Relaxed structures: AgCdPS4

In AgCdPS4, every P atom was replaced by As or Sb. Each began in the structure of AgCdPS4, and the atoms and the lattice relaxed within its symmetry.

AgCdPS4 (I-4), relaxed in r2SCAN (VASP):
{"group": "I-4", "cell": {"a": 5.994, "c": 9.52}, "sites": [["Ag", "2a", 0, 0, 0], ["Cd", "2b", 0, 0, 0.5], ["P", "2d", 0, 0.5, 0.75], ["S", "8g", 0.2083, 0.7113, 0.8569]]}

AgCdPS4 (I-4), relaxed in LDA (GPAW):
{"group": "I-4", "cell": {"a": 5.738, "c": 9.494}, "sites": [["Ag", "2a", 0, 0, 0], ["Cd", "2b", 0, 0, 0.5], ["P", "2d", 0, 0.5, 0.75], ["S", "8g", 0.2188, 0.7251, 0.8539]]}

AgCdAsS4 (I-4), relaxed in r2SCAN (VASP):
{"group": "I-4", "cell": {"a": 6.021, "c": 9.799}, "sites": [["Ag", "2a", 0, 0, 0], ["As", "2d", 0, 0.5, 0.75], ["Cd", "2b", 0, 0, 0.5], ["S", "8g", 0.2213, 0.7243, 0.86]]}

AgCdAsS4 (I-4), relaxed in PBEsol (VASP):
{"group": "I-4", "cell": {"a": 5.875, "c": 9.86}, "sites": [["Ag", "2a", 0, 0, 0], ["As", "2d", 0, 0.5, 0.75], ["Cd", "2b", 0, 0, 0.5], ["S", "8g", 0.2274, 0.7342, 0.8585]]}

AgCdAsS4 (I-4), relaxed in LDA (GPAW):
{"group": "I-4", "cell": {"a": 5.738, "c": 9.803}, "sites": [["Ag", "2a", 0, 0, 0], ["As", "2d", 0, 0.5, 0.75], ["Cd", "2b", 0, 0, 0.5], ["S", "8g", 0.2337, 0.7402, 0.8569]]}

AgCdAsS4 (I-4), relaxed in HSE06 (VASP):
{"group": "I-4", "cell": {"a": 6.069, "c": 9.835}, "sites": [["Ag", "2a", 0, 0, 0], ["As", "2d", 0, 0.5, 0.75], ["Cd", "2b", 0, 0, 0.5], ["S", "8g", 0.2185, 0.2814, 0.639]]}

AgCdSbS4 (I-4), relaxed in PBEsol (VASP):
{"group": "I-4", "cell": {"a": 5.855, "c": 10.445}, "sites": [["Ag", "2a", 0, 0, 0], ["Cd", "2b", 0, 0, 0.5], ["S", "8g", 0.2455, 0.7507, 0.8635], ["Sb", "2d", 0, 0.5, 0.75]]}

AgCdSbS4 (I-4), relaxed in LDA (GPAW):
{"group": "I-4", "cell": {"a": 5.697, "c": 10.39}, "sites": [["Ag", "2a", 0, 0, 0], ["Cd", "2b", 0, 0, 0.5], ["S", "8g", 0.2429, 0.2522, 0.1385], ["Sb", "2d", 0, 0.5, 0.75]]}

AgCdSbS4 (I-4), relaxed in HSE06 (VASP):
{"group": "I-4", "cell": {"a": 6.08, "c": 10.381}, "sites": [["Ag", "2a", 0, 0, 0], ["Cd", "2b", 0, 0, 0.5], ["S", "8g", 0.233, 0.2649, 0.6342], ["Sb", "2d", 0, 0.5, 0.75]]}

AgCdSbS4 (I-4), held on the lattice of AgCdPS4, relaxed in r2SCAN (VASP):
{"group": "I-4", "cell": {"a": 5.994, "c": 9.52}, "sites": [["Ag", "2a", 0, 0, 0], ["Cd", "2b", 0, 0, 0.5], ["S", "8g", 0.2479, 0.7498, 0.8585], ["Sb", "2d", 0, 0.5, 0.75]]}

AgCdSbS4 (I-4), held on the lattice of AgCdPS4, relaxed in PBEsol (VASP):
{"group": "I-4", "cell": {"a": 5.864, "c": 9.543}, "sites": [["Ag", "2a", 0, 0, 0], ["Cd", "2b", 0, 0, 0.5], ["S", "8g", 0.2404, 0.2543, 0.1431], ["Sb", "2d", 0, 0.5, 0.75]]}

AgCdSbS4 (I-4), held on the lattice of AgCdPS4, relaxed in LDA (GPAW):
{"group": "I-4", "cell": {"a": 5.738, "c": 9.494}, "sites": [["Ag", "2a", 0, 0, 0], ["Cd", "2b", 0, 0, 0.5], ["S", "8g", 0.236, 0.2593, 0.1445], ["Sb", "2d", 0, 0.5, 0.75]]}

AgCdSbS4 (I-4), held on the lattice of AgCdPS4, relaxed in HSE06 (VASP):
{"group": "I-4", "cell": {"a": 6.033, "c": 9.549}, "sites": [["Ag", "2a", 0, 0, 0], ["Cd", "2b", 0, 0, 0.5], ["S", "8g", 0.244, 0.2556, 0.6402], ["Sb", "2d", 0, 0.5, 0.75]]}
